Relaxed structures: HfRu2FeC

One point defect at a time was put into HfRu2FeC: Hf-on-Ru antisite; Hf vacancy; N interstitial. The perfect cell has 30 atoms. Its lattice was held, and the atoms relaxed.

HfRu2FeC (P4/mmm), relaxed in PBEsol:
{"group": "P4/mmm", "cell": {"a": 4.031, "c": 3.822}, "sites": [["C", "1d", 0.5, 0.5, 0.5], ["Fe", "1c", 0.5, 0.5, 0], ["Hf", "1a", 0, 0, 0], ["Ru", "2e", 0, 0.5, 0.5]]}

A neutral Hf-on-Ru antisite in HfRu2FeC (P4/mmm), 30-atom cell, relaxed in PBEsol:
{"group": "C2/m", "cell": {"a": 11.109, "b": 8.061, "c": 8.641, "beta": 105.67}, "sites": [["C", "4g", 0, 0.2565, 0], ["C", "8j", 0.1662, 0.2501, 0.6674], ["Fe", "4f", 0.25, 0.25, 0.5], ["Fe", "8j", 0.0826, 0.2543, 0.8325], ["Hf", "2a", 0, 0, 0], ["Hf", "4i", 0.0853, 0.5, 0.3349], ["Hf", "4i", 0.0913, 0, 0.3488], ["Hf", "4i", 0.24, 0.5, 0.9948], ["Ru", "2b", 0, 0.5, 0], ["Ru", "4h", 0, 0.2521, 0.5], ["Ru", "4i", 0.1616, 0, 0.6697], ["Ru", "4i", 0.1658, 0.5, 0.6642], ["Ru", "8j", 0.1687, 0.2528, 0.1683]]}

A neutral Hf-on-Ru antisite in HfRu2FeC (P4/mmm), 30-atom cell, relaxed in r2SCAN:
{"group": "C2/m", "cell": {"a": 11.16, "b": 8.108, "c": 8.674, "beta": 105.54}, "sites": [["C", "4g", 0, 0.2564, 0], ["C", "8j", 0.1661, 0.25, 0.6676], ["Fe", "4f", 0.25, 0.25, 0.5], ["Fe", "8j", 0.0825, 0.2542, 0.8326], ["Hf", "2a", 0, 0, 0], ["Hf", "4i", 0.0856, 0.5, 0.3349], ["Hf", "4i", 0.0919, 0, 0.3502], ["Hf", "4i", 0.2392, 0.5, 0.9947], ["Ru", "2b", 0, 0.5, 0], ["Ru", "4h", 0, 0.2524, 0.5], ["Ru", "4i", 0.1612, 0, 0.6706], ["Ru", "4i", 0.1657, 0.5, 0.6636], ["Ru", "8j", 0.169, 0.2517, 0.1686]]}

A neutral Hf vacancy in HfRu2FeC (P4/mmm), 30-atom cell, spin-polarized, relaxed in PBEsol:
{"group": "C2/m", "cell": {"a": 11.109, "b": 8.061, "c": 8.641, "beta": 105.67}, "sites": [["C", "4e", 0.25, 0.25, 0], ["C", "8j", 0.083, 0.2479, 0.3297], ["Fe", "4h", 0, 0.2489, 0.5], ["Fe", "8j", 0.1713, 0.2563, 0.1698], ["Hf", "2b", 0, 0.5, 0], ["Hf", "4i", 0.1633, 0, 0.6648], ["Hf", "4i", 0.1639, 0.5, 0.6687], ["Ru", "4f", 0.25, 0.25, 0.5], ["Ru", "4i", 0.0853, 0.5, 0.3345], ["Ru", "4i", 0.0864, 0, 0.3332], ["Ru", "4i", 0.2496, 0, 0.0012], ["Ru", "8j", 0.0825, 0.2515, 0.8346]]}

A neutral Hf vacancy in HfRu2FeC (P4/mmm), 30-atom cell, spin-polarized, relaxed in r2SCAN (doubtful):
{"group": "C2/m", "cell": {"a": 11.16, "b": 8.108, "c": 8.674, "beta": 105.54}, "sites": [["C", "4e", 0.25, 0.25, 0], ["C", "8j", 0.0825, 0.2479, 0.331], ["Fe", "4h", 0, 0.2514, 0.5], ["Fe", "8j", 0.1655, 0.2434, 0.1644], ["Hf", "2b", 0, 0.5, 0], ["Hf", "4i", 0.1583, 0, 0.6576], ["Hf", "4i", 0.1594, 0.5, 0.6655], ["Ru", "4f", 0.25, 0.25, 0.5], ["Ru", "4i", 0.0875, 0, 0.3307], ["Ru", "4i", 0.0895, 0.5, 0.3286], ["Ru", "4i", 0.2484, 0.5, 0.0046], ["Ru", "8j", 0.0828, 0.2505, 0.8342]]}

A neutral N interstitial in HfRu2FeC (P4/mmm), 30-atom cell, relaxed in PBEsol:
{"group": "C2/m", "cell": {"a": 11.109, "b": 8.061, "c": 8.641, "beta": 105.67}, "sites": [["C", "4i", 0.0828, 0.5, 0.3342], ["C", "4i", 0.0838, 0, 0.3367], ["C", "4i", 0.2477, 0.5, 0.0012], ["Fe", "2c", 0, 0, 0.5], ["Fe", "2d", 0, 0.5, 0.5], ["Fe", "4i", 0.1653, 0.5, 0.167], ["Fe", "4i", 0.1664, 0, 0.1678], ["Hf", "4g", 0, 0.2605, 0], ["Hf", "8j", 0.1687, 0.2529, 0.666], ["N", "2a", 0, 0, 0], ["Ru", "4e", 0.25, 0.25, 0], ["Ru", "4i", 0.0855, 0.5, 0.8311], ["Ru", "4i", 0.0905, 0, 0.8197], ["Ru", "4i", 0.2496, 0, 0.5], ["Ru", "8j", 0.0818, 0.2501, 0.3351]]}

A neutral N interstitial in HfRu2FeC (P4/mmm), 30-atom cell, relaxed in r2SCAN:
{"group": "C2/m", "cell": {"a": 11.16, "b": 8.108, "c": 8.674, "beta": 105.54}, "sites": [["C", "4i", 0.0829, 0.5, 0.334], ["C", "4i", 0.0833, 0, 0.3355], ["C", "4i", 0.2487, 0.5, 0.0011], ["Fe", "2c", 0, 0, 0.5], ["Fe", "2d", 0, 0.5, 0.5], ["Fe", "4i", 0.1638, 0.5, 0.1655], ["Fe", "4i", 0.1696, 0, 0.1713], ["Hf", "4g", 0, 0.2585, 0], ["Hf", "8j", 0.1687, 0.2539, 0.6657], ["N", "2a", 0, 0, 0], ["Ru", "4e", 0.25, 0.25, 0], ["Ru", "4i", 0.0849, 0.5, 0.832], ["Ru", "4i", 0.0924, 0, 0.8168], ["Ru", "4i", 0.2494, 0, 0.5008], ["Ru", "8j", 0.0817, 0.2496, 0.3349]]}
